Sr3Al2SnGe (Imm2)

The starting structure is a calculated one from the Open Quantum Materials Database.

Method
Structure relaxed by r2SCAN in the program VASP. Relaxed separately: PBEsol (VASP) and the machine-learned potential PET-OMat-S.

Computing times, on virtual CPUs of a shared Intel Xeon server
Method | k-points | One run
r2SCAN (VASP) | 9×9×9 | not given
r2SCAN (GPAW) | 9×9×9 | 63 min on 8 CPUs
PBEsol (VASP) | 9×9×9 | not given
PET-OMat-S | n/a | under 1 s on 1 CPU
One run is the wall time to compute the 7-atom cell from scratch, at fixed geometry with those k-points, plus any analysis of its bands, orbitals and charges, which differs between methods.

The density of states is a broadened average over interpolated bands, and can be 20% or more from the value at the Fermi level itself.

Structure
Orthorhombic, Imm2 (No. 44), with a = 4.363 Å, b = 4.935 Å, c = 19.596 Å
Al 2b (1/2, 0, 0.3867), 2b (1/2, 0, 0.2575)
Ge 2a (0, 0, 0.4585)
Sr 2a (0, 0, 0.0000), 2a (0, 0, 0.6326), 2b (0, 1/2, 0.3212)
Sn 2a (0, 0, 0.1775)

Stability
At 0 K, PET-OMat-S finds no imaginary vibration in a supercell of 56 atoms.

Properties
Formation energy (eV/atom): r2SCAN gives −0.602, PBEsol gives −0.521, PET-OMat-S gives −0.498
Volume per atom (Å³): r2SCAN gives 30.14, PBEsol gives 29.22, PET-OMat-S gives 30.44
Bulk modulus (GPa): PET-OMat-S gives 38
Density of states at E_F (states/eV per atom): r2SCAN gives 0.26, PBEsol gives 0.30

It has no band gap in r2SCAN.